Crystal record: Li4CaMgSi2 (R3m)

The starting structure is that of Li2MgSi (F-43m), with half of the Mg replaced by Ca in one ordered arrangement.

Method
VASP relaxed the cell in PBEsol, with PBE PAW potentials (Li_sv, Mg, Si, Ca_sv), a 520 eV cutoff, Gaussian smearing of 0.1 eV. That geometry also served for r2SCAN+D4 (VASP). A copy was also relaxed with the machine-learned potential PET-OMat-S.

Computing times, on virtual CPUs of a shared server
Method | k-points | One run
PBEsol (VASP) | 9×9×9 | 2.3 min on 1 CPU
r2SCAN+D4 (VASP) | 9×9×9 | 13 min on 1 CPU
PET-OMat-S | n/a | under 1 s on 1 CPU
One run is the wall time to compute the 8-atom cell from scratch, at fixed geometry with those k-points, plus any analysis of its bands, orbitals and charges, which differs between methods.

The density of states is a broadened average over interpolated bands, and can be 20% or more from the value at the Fermi level itself.

Properties
Property | PBEsol | PET-OMat-S | r2SCAN+D4
Formation energy (eV/atom) | −0.243 | −0.235 | n/a
Volume per atom (Å³) | 18.26 | 18.94 | n/a
Bulk modulus (GPa) | 27 | 31 | n/a
Density of states at E_F (states/eV per atom) | 0.16 | n/a | 0.08
Shear modulus (GPa) | 18 | 21 | n/a
Debye temperature from elasticity (K) | 405 | 443 | n/a
Highest phonon at Γ (cm⁻¹) | 402 | 409 | n/a

It has no band gap in PBEsol.

Stability
At 0 K, PBEsol finds no imaginary vibration at the zone centre.

Structure
The crystal is trigonal (R3m). Its primitive cell in POSCAR format:
Li4CaMgSi2
1.0
-4.4932 0 0
2.2466 -3.8912 0
2.2466 1.2971 8.3568
Li Mg Si Ca
4 1 2 1
Direct
0.4886 0.2443 0.733
0.7647 0.8823 0.647
0.4571 0.7285 0.1856
0.7191 0.3595 0.0786
0.2514 0.6257 0.8771
0.0161 0.0081 0.0242
0.0408 0.5204 0.5613
0.2622 0.1311 0.3932